Monoclinic CsTlBi2As2I2 from first principles

CsTlBi2As2I2 was built from TlBiAsBr (R3m; itself made from TlBiSe2 by substitution) by replacing Br by I, then making a 1 + 1 superlattice of Tl and Cs (11-20) planes (on the ordered crystal's own axes).

VASP relaxed the cell in PBEsol, with PBE PAW potentials (As, I, Cs_sv, Tl_d, Bi_d), a 450 eV cutoff, Gaussian smearing of 0.02 eV. That geometry also served for r2SCAN+D3(BJ) (GPAW). A copy was also relaxed with the machine-learned potential PET-OMAD-S.

Computing times, on virtual CPUs of a shared server
Method | k-points | One run
PBEsol (VASP) | 6×4×3 | not given
r2SCAN+D3(BJ) (GPAW) | 6×4×3 | 8.6 min on 8 CPUs
PET-OMAD-S | n/a | under 1 s on 1 CPU
One run is the wall time to compute the 8-atom cell from scratch, at fixed geometry with those k-points, plus any analysis of its bands, orbitals and charges, which differs between methods.

Spin-orbit coupling is left out of the properties listed below, though the crystal holds Bi, I and Tl. The formation energy's elemental references include the I2 molecule.

The crystal is monoclinic (Pm). Its primitive cell in POSCAR format:
CsTlBi2As2I2
1.0
0 0 -4.3021
2.1786 -7.0653 0
-9.0569 -0.1937 0
As I Cs Tl Bi
2 2 1 1 2
Direct
0 0.2594 0.7938
0.5 0.7713 0.7882
0 0.7664 0.2501
0.5 0.2357 0.2205
0 0.4953 0.5216
0.5 0.0022 0.5196
0 0.9831 0.9555
0.5 0.4866 0.9507

At 0 K, PET-OMAD-S finds no imaginary vibration in a supercell of 64 atoms.

Property | Method and value
Band gap (eV) | PBEsol gives 0.31, r2SCAN+D3(BJ) gives 0.54
Formation energy (eV/atom) | PBEsol gives −0.467, PET-OMAD-S gives −0.463
Volume per atom (Å³) | PBEsol gives 34.64, PET-OMAD-S gives 34.65
Bulk modulus (GPa) | PET-OMAD-S gives 25
Harmonic-mean electron mass (m_e) | PBEsol gives 0.240

In PBEsol the gap is indirect. Local-orbital LDA in the program SIESTA disagrees on the formation energy, giving −0.657 eV/atom.